Relaxed structures: SrZrO3

In SrZrO3, every Sr atom was replaced by Ba or Pb. Each began in the structure of SrZrO3, and the atoms and the lattice relaxed within its symmetry.

SrZrO3 (R-3), relaxed in r2SCAN (VASP):
{"group": "R-3", "cell": {"a": 5.696, "c": 16.06}, "sites": [["O", "18f", 0.0162, 0.6107, 0.926], ["Sr", "6c", 0, 0, 0.1343], ["Zr", "6c", 0, 0, 0.3471]]}

SrZrO3 (R-3), relaxed in PBEsol (Quantum ESPRESSO):
{"group": "R-3", "cell": {"a": 5.661, "c": 15.905}, "sites": [["O", "18f", 0.0169, 0.4056, 0.9255], ["Sr", "6c", 0, 0, 0.1341], ["Zr", "6c", 0, 0, 0.3472]]}

SrZrO3 (R-3), relaxed in optB88-vdW (VASP):
{"group": "R-3", "cell": {"a": 5.712, "c": 16.043}, "sites": [["O", "18f", 0.0163, 0.4047, 0.9256], ["Sr", "6c", 0, 0, 0.1341], ["Zr", "6c", 0, 0, 0.3474]]}

SrZrO3 (R-3), relaxed in r2SCAN+rVV10 (VASP):
{"group": "R-3", "cell": {"a": 5.686, "c": 15.97}, "sites": [["O", "18f", 0.0165, 0.406, 0.9256], ["Sr", "6c", 0, 0, 0.134], ["Zr", "6c", 0, 0, 0.3473]]}

SrZrO3 (R-3), relaxed in mBEEF (VASP):
{"group": "R-3", "cell": {"a": 5.694, "c": 16.176}, "sites": [["O", "18f", 0.0148, 0.6106, 0.9268], ["Sr", "6c", 0, 0, 0.1345], ["Zr", "6c", 0, 0, 0.3473]]}

SrZrO3 (R-3), relaxed in HSE06 (VASP):
{"group": "R-3", "cell": {"a": 5.677, "c": 16.088}, "sites": [["O", "18f", 0.016, 0.4043, 0.9266], ["Sr", "6c", 0, 0, 0.1345], ["Zr", "6c", 0, 0, 0.3464]]}

BaZrO3 (R-3), relaxed in r2SCAN (VASP):
{"group": "R-3", "cell": {"a": 5.771, "c": 17.052}, "sites": [["Ba", "6c", 0, 0, 0.1295], ["O", "18f", 0.0117, 0.5891, 0.9289], ["Zr", "6c", 0, 0, 0.3429]]}

BaZrO3 (R-3), relaxed in PBEsol (Quantum ESPRESSO):
{"group": "R-3", "cell": {"a": 5.74, "c": 16.927}, "sites": [["Ba", "6c", 0, 0, 0.1292], ["O", "18f", 0.0121, 0.5869, 0.9283], ["Zr", "6c", 0, 0, 0.3428]]}

BaZrO3 (R-3), relaxed in mBEEF (VASP):
{"group": "R-3", "cell": {"a": 5.767, "c": 17.192}, "sites": [["Ba", "6c", 0, 0, 0.1287], ["O", "18f", 0.0104, 0.5931, 0.9302], ["Zr", "6c", 0, 0, 0.343]]}

BaZrO3 (R-3), relaxed in HSE06 (VASP):
{"group": "R-3", "cell": {"a": 5.75, "c": 17.08}, "sites": [["Ba", "6c", 0, 0, 0.1297], ["O", "18f", 0.0115, 0.4191, 0.9297], ["Zr", "6c", 0, 0, 0.3424]]}

PbZrO3 (R-3), relaxed in r2SCAN+rVV10 (VASP):
{"group": "R-3", "cell": {"a": 5.579, "c": 18.138}, "sites": [["O", "18f", 0.0052, 0.3681, 0.9379], ["Pb", "6c", 0, 0, 0.1222], ["Zr", "6c", 0, 0, 0.3376]]}

PbZrO3 (R-3), relaxed in mBEEF (VASP):
{"group": "R-3", "cell": {"a": 5.549, "c": 20.511}, "sites": [["O", "18f", 0.0011, 0.6418, 0.9459], ["Pb", "6c", 0, 0, 0.1078], ["Zr", "6c", 0, 0, 0.3342]]}

PbZrO3 (R-3), relaxed in HSE06 (VASP) (doubtful: it relaxed to a cell whose proportions differ from the given one's by over 8%):
{"group": "R-3", "cell": {"a": 5.52, "c": 21.406}, "sites": [["O", "18f", 0.0004, 0.3569, 0.9483], ["Pb", "6c", 0, 0, 0.1036], ["Zr", "6c", 0, 0, 0.3336]]}

BaZrO3 (R-3), held on the lattice of SrZrO3, relaxed in r2SCAN (VASP):
{"group": "R-3", "cell": {"a": 5.696, "c": 16.061}, "sites": [["Ba", "6c", 0, 0, 0.1255], ["O", "18f", 0.0135, 0.5791, 0.9244], ["Zr", "6c", 0, 0, 0.3446]]}

BaZrO3 (R-3), held on the lattice of SrZrO3, relaxed in PBEsol (Quantum ESPRESSO):
{"group": "R-3", "cell": {"a": 5.661, "c": 15.905}, "sites": [["Ba", "6c", 0, 0, 0.1244], ["O", "18f", 0.0138, 0.5746, 0.9234], ["Zr", "6c", 0, 0, 0.3445]]}

BaZrO3 (R-3), held on the lattice of SrZrO3, relaxed in mBEEF (VASP):
{"group": "R-3", "cell": {"a": 5.694, "c": 16.176}, "sites": [["Ba", "6c", 0, 0, 0.1265], ["O", "18f", 0.0127, 0.4282, 0.9258], ["Zr", "6c", 0, 0, 0.3449]]}

BaZrO3 (R-3), held on the lattice of SrZrO3, relaxed in HSE06 (VASP):
{"group": "R-3", "cell": {"a": 5.677, "c": 16.087}, "sites": [["Ba", "6c", 0, 0, 0.1266], ["O", "18f", 0.0134, 0.4301, 0.9254], ["Zr", "6c", 0, 0, 0.3443]]}
